Relaxed structures: WMo2Pt

In WMo2Pt, one Mo atom in 16 (site 2 of 3) was replaced by Nb or Ta. All runs used one cell of 32 atoms, in which the atoms and the lattice relaxed.

WMo2Pt (Amm2), relaxed in PBEsol (VASP):
{"group": "Amm2", "cell": {"a": 3.942, "b": 7.838, "c": 7.881}, "sites": [["Mo", "2a", 0, 0, 0.4977], ["Mo", "2b", 0.5, 0, 0.2488], ["Mo", "4e", 0.5, 0.2481, 0.5], ["Pt", "4d", 0, 0.2487, 0.7499], ["W", "2a", 0, 0, 0.0023], ["W", "2b", 0.5, 0, 0.7514]]}

WMo2Pt (Amm2), relaxed in N12 (VASP):
{"group": "Amm2", "cell": {"a": 3.951, "b": 7.862, "c": 7.889}, "sites": [["Mo", "2a", 0, 0, 0.4977], ["Mo", "2b", 0.5, 0, 0.2483], ["Mo", "4e", 0.5, 0.248, 0.5001], ["Pt", "4d", 0, 0.2484, 0.7499], ["W", "2a", 0, 0, 0.0023], ["W", "2b", 0.5, 0, 0.7517]]}

Nb substituting for Mo (site 2 of 3) in WMo2Pt (Amm2), 1 in 16, relaxed in r2SCAN (VASP):
{"group": "Imm2", "cell": {"a": 7.881, "b": 15.968, "c": 7.924}, "sites": [["Mo", "2b", 0, 0.5, 0.5028], ["Mo", "4d", 0, 0.1264, 0.7606], ["Mo", "4d", 0, 0.2461, 0.5025], ["Mo", "4d", 0, 0.3749, 0.75], ["Mo", "8e", 0.2419, 0.3745, 0.4999], ["Mo", "8e", 0.2482, 0.3739, 0.9996], ["Nb", "2a", 0, 0, 0.5033], ["Pt", "4c", 0.2474, 0.5, 0.2513], ["Pt", "4c", 0.2486, 0, 0.2492], ["Pt", "8e", 0.2481, 0.2501, 0.25], ["W", "2a", 0, 0, 0.9976], ["W", "2b", 0, 0.5, 0.9977], ["W", "4d", 0, 0.1266, 0.2398], ["W", "4d", 0, 0.2506, 0.9971], ["W", "4d", 0, 0.375, 0.2497]]}

Nb substituting for Mo (site 2 of 3) in WMo2Pt (Amm2), 1 in 16, relaxed in PBEsol (VASP):
{"group": "Imm2", "cell": {"a": 7.84, "b": 15.834, "c": 7.883}, "sites": [["Mo", "2b", 0, 0.5, 0.4976], ["Mo", "4d", 0, 0.1262, 0.2432], ["Mo", "4d", 0, 0.2459, 0.4979], ["Mo", "4d", 0, 0.3746, 0.2527], ["Mo", "8e", 0.2446, 0.3746, 0.4999], ["Mo", "8e", 0.2453, 0.3739, 0.0003], ["Nb", "2a", 0, 0, 0.497], ["Pt", "4c", 0.2475, 0.5, 0.7484], ["Pt", "4c", 0.2495, 0, 0.751], ["Pt", "8e", 0.2486, 0.2501, 0.75], ["W", "2a", 0, 0, 0.0022], ["W", "2b", 0, 0.5, 0.0019], ["W", "4d", 0, 0.1264, 0.7567], ["W", "4d", 0, 0.2498, 0.0025], ["W", "4d", 0, 0.3748, 0.7478]]}

Nb substituting for Mo (site 2 of 3) in WMo2Pt (Amm2), 1 in 16, relaxed in N12 (VASP):
{"group": "Imm2", "cell": {"a": 7.858, "b": 15.886, "c": 7.89}, "sites": [["Mo", "2b", 0, 0.5, 0.5026], ["Mo", "4d", 0, 0.1263, 0.7607], ["Mo", "4d", 0, 0.2455, 0.5023], ["Mo", "4d", 0, 0.3748, 0.7503], ["Mo", "8e", 0.2414, 0.3745, 0.4999], ["Mo", "8e", 0.248, 0.3739, 0.9996], ["Nb", "2a", 0, 0, 0.5031], ["Pt", "4c", 0.2473, 0.5, 0.2515], ["Pt", "4c", 0.249, 0, 0.249], ["Pt", "8e", 0.2482, 0.2501, 0.25], ["W", "2a", 0, 0, 0.9977], ["W", "2b", 0, 0.5, 0.9978], ["W", "4d", 0, 0.1265, 0.2397], ["W", "4d", 0, 0.2503, 0.9973], ["W", "4d", 0, 0.3749, 0.2495]]}

Ta substituting for Mo (site 2 of 3) in WMo2Pt (Amm2), 1 in 16, relaxed in r2SCAN (VASP):
{"group": "Imm2", "cell": {"a": 7.875, "b": 15.994, "c": 7.916}, "sites": [["Mo", "2b", 0, 0.5, 0.5027], ["Mo", "4d", 0, 0.1268, 0.7611], ["Mo", "4d", 0, 0.2474, 0.5026], ["Mo", "4d", 0, 0.3752, 0.7508], ["Mo", "8e", 0.2417, 0.3747, 0.4999], ["Mo", "8e", 0.2499, 0.3735, 0.9996], ["Pt", "4c", 0.2479, 0, 0.25], ["Pt", "4c", 0.2483, 0.5, 0.2505], ["Pt", "8e", 0.2481, 0.2501, 0.25], ["Ta", "2a", 0, 0, 0.5033], ["W", "2a", 0, 0, 0.9976], ["W", "2b", 0, 0.5, 0.9977], ["W", "4d", 0, 0.127, 0.2394], ["W", "4d", 0, 0.2509, 0.9971], ["W", "4d", 0, 0.3753, 0.2489]]}

Ta substituting for Mo (site 2 of 3) in WMo2Pt (Amm2), 1 in 16, relaxed in PBEsol (VASP):
{"group": "Imm2", "cell": {"a": 7.834, "b": 15.859, "c": 7.879}, "sites": [["Mo", "2b", 0, 0.5, 0.5024], ["Mo", "4d", 0, 0.1265, 0.7561], ["Mo", "4d", 0, 0.2468, 0.5021], ["Mo", "4d", 0, 0.3749, 0.7472], ["Mo", "8e", 0.2453, 0.3749, 0.5001], ["Mo", "8e", 0.2454, 0.3736, 0.9997], ["Pt", "4c", 0.2482, 0.5, 0.2509], ["Pt", "4c", 0.2489, 0, 0.2496], ["Pt", "8e", 0.2486, 0.2501, 0.25], ["Ta", "2a", 0, 0, 0.503], ["W", "2a", 0, 0, 0.9977], ["W", "2b", 0, 0.5, 0.998], ["W", "4d", 0, 0.1267, 0.244], ["W", "4d", 0, 0.2498, 0.9975], ["W", "4d", 0, 0.375, 0.2524]]}

Ta substituting for Mo (site 2 of 3) in WMo2Pt (Amm2), 1 in 16, relaxed in N12 (VASP):
{"group": "Imm2", "cell": {"a": 7.858, "b": 15.904, "c": 7.882}, "sites": [["Mo", "2b", 0, 0.5, 0.5023], ["Mo", "4d", 0, 0.1266, 0.7601], ["Mo", "4d", 0, 0.2466, 0.5022], ["Mo", "4d", 0, 0.375, 0.7504], ["Mo", "8e", 0.242, 0.3748, 0.4999], ["Mo", "8e", 0.2487, 0.3736, 0.9997], ["Pt", "4c", 0.2483, 0.5, 0.2507], ["Pt", "4c", 0.2485, 0, 0.2498], ["Pt", "8e", 0.2484, 0.2501, 0.25], ["Ta", "2a", 0, 0, 0.5029], ["W", "2a", 0, 0, 0.9979], ["W", "2b", 0, 0.5, 0.998], ["W", "4d", 0, 0.1268, 0.2403], ["W", "4d", 0, 0.2504, 0.9975], ["W", "4d", 0, 0.3752, 0.2494]]}
